Computed properties of Ca6AsNSb2 (Fm-3m)

This crystal was built from Ca3NSb (Pnma; itself made from Ca3NAs by substitution) by replacing 50% of the N by As in an ordered pattern.

The geometry is from PBEsol (VASP, 520 eV cutoff) under symmetry constraints. Single-point runs followed with the hybrid HSE06+D3(BJ) (VASP). Values from the machine-learned potential MACE-MPA-0 follow a separate relaxation.

Computing times, on virtual CPUs of a shared server
Method | k-points | One run
PBEsol (VASP) | 5×5×5 | 2.6 min on 1 CPU
r2SCAN (VASP) | 5×5×5 | 3.7 min on 4 CPUs
HSE06+D3(BJ) (VASP) | 3×3×3 | 10 min on 4 CPUs
MACE-MPA-0 | n/a | under 1 s on 1 CPU
One run is the wall time to compute the 10-atom cell from scratch, at fixed geometry with those k-points, plus any analysis of its bands, orbitals and charges, which differs between methods.

A machine-learned potential finds that this structure, once disturbed, distorts and gains at least 24 meV per atom.

The crystal is cubic (Fm-3m). Its primitive cell in JSON:
{"lattice_angstrom": [[-3.6057, 5.0992, -3.6057], [-3.6057, -5.0992, -3.6057], [0.0, 0.0, 7.2113]], "species": ["As", "N", "Ca", "Ca", "Ca", "Ca", "Ca", "Ca", "Sb", "Sb"], "fractional": [[0.0, 0.0, 0.5], [0.5, 0.5, 0.5], [0.2666, 0.7334, 0.5], [0.7334, 0.2666, 0.5], [0.2666, 0.2666, 0.5], [0.7334, 0.7334, 0.5], [0.7334, 0.7334, 0.9667], [0.2666, 0.2666, 0.0333], [0.25, 0.75, 0.0], [0.75, 0.25, 0.0]]}

At 0 K, PBEsol finds it unstable, with imaginary vibration at the zone centre (down to 55i cm⁻¹).

Method | Band gap (eV) | Formation energy (eV/atom) | Volume per atom (Å³) | Bulk modulus (GPa)
PBEsol | 0.53 | −1.059 | 26.52 | 49
HSE06+D3(BJ) | 1.23 | n/a | n/a | n/a
MACE-MPA-0 | n/a | −1.024 | 27.24 | 50

In PBEsol the gap is direct in this ordered cell; the conduction edge is mainly Ca d.